Crystal record: Mg4Sn2S3Te3 (P3m1)

This crystal was modelled from Pb4Sn2S3Te3 (P3m1; itself made from PbTe by substitution) by replacing Pb by Ge, then replacing Ge by Mg.

Method
VASP relaxed the cell in r2SCAN, with PBE PAW potentials (Mg, S, Sn_d, Te), a 500 eV cutoff, Gaussian smearing of 0.1 eV. That geometry also served for the hybrid HSE06 (VASP). A copy was also relaxed with PBEsol (VASP).

Computing times, on virtual CPUs of a shared Intel Xeon server
Method | k-points | One run
r2SCAN (VASP) | 7×7×1 | 3.9 min on 1 CPU
PBEsol (VASP) | 7×7×1 | 1.7 min on 1 CPU
mTASK (VASP) | 7×7×1 | 19 min on 1 CPU
B1WC (VASP) | 4×4×1 | 2 min on 6 CPUs
HSE06 (VASP) | 4×4×1 | 4 min on 6 CPUs
One run is the wall time to compute the 12-atom cell from scratch, at fixed geometry with those k-points, plus any analysis of its bands, orbitals and charges, which differs between methods.

Spin-orbit coupling is left out of the properties listed below, though the crystal holds Te. The formation energy's elemental references include the S8 molecule.

Structure
The crystal is trigonal (P3m1). Its primitive cell in fractional coordinates:
a, b, c = 4.04, 4.04, 20.355 Å; α, β, γ = 90°, 90°, 120°
S 0 0 0.0033
S 0.3333 0.6667 0.6585
S 0 0 0.5182
Sn 0.3333 0.6667 0.9133
Sn 0 0 0.2565
Te 0.6667 0.3333 0.8137
Te 0.6667 0.3333 0.3612
Te 0.3333 0.6667 0.1565
Mg 0 0 0.7245
Mg 0.6667 0.3333 0.584
Mg 0.3333 0.6667 0.4437
Mg 0.6667 0.3333 0.0667

Stability
At 0 K, the machine-learned potential PET-MAD-S 1.6 finds no imaginary vibration in a supercell of 48 atoms.

Properties
Property | r2SCAN | HSE06 | PBEsol
Band gap (eV) | 0.24 | 0.38 | 0.00
Formation energy (eV/atom) | −0.908 | n/a | −0.820
Volume per atom (Å³) | 23.98 | n/a | 23.41

mTASK in the program VASP disagrees on the band gap, giving 0.90 eV. The hybrid B1WC in the program VASP disagrees on the band gap, giving 0.63 eV.